Crystal record: AlGa7C6 (Pm)

AlGa7C6 was built from Al4C3 (R-3m) by replacing 87.5% of the Al by Ga in an ordered pattern.

How was it computed?
Structure relaxed by r2SCAN in the program VASP. Also run on that structure: the hybrid HSE06 (VASP). Relaxed separately: PBEsol (VASP).

Computing times, on virtual CPUs of a shared Intel Xeon server
Method | k-points | One run
r2SCAN (VASP) | 8×5×3 | 3.6 min on 4 CPUs
PBEsol (VASP) | 8×5×3 | 6.3 min on 1 CPU
r2SCAN0 (VASP) | 5×3×2 | 5.7 min on 16 CPUs
HSE06 (VASP) | 5×3×2 | 5.9 min on 16 CPUs
One run is the wall time to compute the 14-atom cell from scratch, at fixed geometry with those k-points, plus any analysis of its bands, orbitals and charges, which differs between methods.

The formation energy's elemental references include diamond-cubic C. Optical values are for the mean permittivity over polarisations, from direct transitions, broadened by 0.1 eV or more, and lack excitons, local fields and phonons. They have a k-mesh of their own (12×8×4), which can leave them a few per cent off. For HSE06 they come from the transitions of r2SCAN, all moved by the difference between the direct gaps, which can jump by a few tenths of an eV where that gap changes its k-point or its bands. The onset of absorption is not the band gap. In tests on known crystals, it was typically 23% too low in PBEsol and 8% too low in r2SCAN, but 9% too high with the hybrid HSE06.

What does the calculation predict?
Property | Method and value
Band gap (eV) | r2SCAN gives 0.71, HSE06 gives 1.31, PBEsol gives 0.40
Formation energy (eV/atom) | r2SCAN gives 0.335, PBEsol gives 0.427
Volume per atom (Å³) | r2SCAN gives 12.22, PBEsol gives 12.13
Onset of strong absorption (10 per μm), in eV | r2SCAN gives 2.74, HSE06 gives 3.27, PBEsol gives 2.44

In r2SCAN the gap is indirect; the valence edge is mainly C p; the conduction edge is mainly Ga s and Ga p. r2SCAN0 typically makes a semiconductor's gap 0.7 eV too wide. The hybrid r2SCAN0 in the program VASP disagrees on the band gap, giving 2.15 eV.

What is known of its stability?
In r2SCAN it is unstable against its elements.

Where are the atoms?
The crystal is monoclinic (Pm). Its primitive cell in POSCAR format:
AlGa7C6
1.0
3.3742 0 0
0 -5.8433 -0.0009
0 1.9465 -8.6744
C Ga Al
6 7 1
Direct
0 0.0029 0.0005
0.5 0.4974 0.9998
0 0.7799 0.3415
0.5 0.2837 0.3502
0 0.2222 0.6526
0.5 0.7139 0.6562
0 0.8752 0.6233
0 0.1249 0.3847
0.5 0.6312 0.384
0 0.704 0.1151
0.5 0.208 0.1198
0 0.2945 0.8796
0.5 0.7936 0.8835
0.5 0.3687 0.6093